Relaxed structures: Mg2PbSnS4

In Mg2PbSnS4, a fraction x of the Mg atoms was replaced by Zn. Every composition used one cell of 8 atoms with 2 of these sites, and the atoms and the lattice relaxed.

Mg2PbSnS4 (P2/m), relaxed in r2SCAN:
{"group": "P2/m", "cell": {"a": 6.767, "b": 3.908, "c": 6.94, "beta": 108.98}, "sites": [["Mg", "1a", 0, 0, 0], ["Mg", "1e", 0.5, 0.5, 0], ["Pb", "1g", 0.5, 0, 0.5], ["S", "2m", 0.2583, 0, 0.7836], ["S", "2n", 0.2352, 0.5, 0.2139], ["Sn", "1f", 0, 0.5, 0.5]]}

MgZnPbSnS4 (P2/m), relaxed in PBEsol:
{"group": "P2/m", "cell": {"a": 6.681, "b": 3.838, "c": 6.799, "beta": 109.16}, "sites": [["Mg", "1e", 0.5, 0.5, 0], ["Pb", "1g", 0.5, 0, 0.5], ["S", "2m", 0.2556, 0, 0.7855], ["S", "2n", 0.2282, 0.5, 0.2081], ["Sn", "1f", 0, 0.5, 0.5], ["Zn", "1a", 0, 0, 0]]}

Zn2PbSnS4 (P2/m), unstable to distortion according to a learned potential, relaxed in PBEsol:
{"group": "P2/m", "cell": {"a": 6.611, "b": 3.805, "c": 6.723, "beta": 109.27}, "sites": [["Pb", "1g", 0.5, 0, 0.5], ["S", "2m", 0.2608, 0, 0.7909], ["S", "2n", 0.2305, 0.5, 0.2061], ["Sn", "1f", 0, 0.5, 0.5], ["Zn", "1a", 0, 0, 0], ["Zn", "1e", 0.5, 0.5, 0]]}
